Crystal record: Sn2Zn2Se3Te (C2)

This crystal was modelled from Cd2Zn2Se3Te (C2) by replacing Cd by Sn.

The geometry is from PBEsol (our DFT code, 420 eV cutoff) under symmetry constraints. Values from the machine-learned potential MACE-MPA-0, r2SCAN (our DFT code) and the hybrid PBE0 (our DFT code) follow a separate relaxation.

Computing times, on virtual CPUs of a shared AMD EPYC server
Method | k-points | One run
PBEsol (our DFT code) | 5×5×5 | 70 s on 1 CPU
r2SCAN (our DFT code) | 5×5×5 | 57 s on 1 CPU
PBE0 (our DFT code) | 3×3×3 | 79 s on 1 CPU
HSE06 (our DFT code) | 3×3×3 | 83 s on 1 CPU
HSE06 (VASP) | 3×3×3 | not given
MACE-MPA-0 | n/a | under 1 s on 1 CPU
One run is the wall time to compute the 8-atom cell from scratch, at fixed geometry with those k-points, plus any analysis of its bands, orbitals and charges, which differs between methods. Semilocal runs correct the energies, forces and stresses of PBE0 (our DFT code), HSE06 (our DFT code) and HSE06 (VASP) for a coarse k-mesh, and a single run's time leaves them out.

The cell's proportions changed by 62% as it relaxed. Spin-orbit coupling is left out of the properties listed below, though the crystal holds Te. PBE0 is a global hybrid on PBE.

Monoclinic, C2 (No. 5), with a = 13.253 Å, b = 4.676 Å, c = 6.886 Å, β = 105.1°
Zn 4c (0.3752, 0.020, 0.624)
Se 2b (0, 0.806, 1/2), 4c (0.2340, 0.310, 0.694)
Sn 4c (0.3614, 0.397, 0.129)
Te 2a (0, 0.329, 0)

Zn has 3 Se at 2.45 to 2.49 and 1 Te at 2.83 Å; Sn has 3 Se at 2.76 to 3.05 and 1 Te at 3.01 Å.

Property | Method and value
Band gap (eV) | PBEsol gives 0.00, r2SCAN gives 0.73
Formation energy (eV/atom) | PBEsol gives −0.371, MACE-MPA-0 gives −0.412, r2SCAN gives −0.453
Volume per atom (Å³) | PBEsol gives 25.75, MACE-MPA-0 gives 28.86, r2SCAN gives 27.81, PBE0 gives 27.90
Mean static permittivity | r2SCAN gives 17.8
Bulk modulus (GPa) | PBEsol gives 33, MACE-MPA-0 gives 19, r2SCAN gives 28
Harmonic-mean electron mass (m_e) | r2SCAN gives 0.298
Harmonic-mean hole mass (m_e) | r2SCAN gives 0.44

It has no band gap in PBEsol. Local-orbital vdW-DF in the program SIESTA disagrees on the volume per atom, giving 31.17 Å³.

At 0 K, PBEsol finds no imaginary vibration at the zone centre.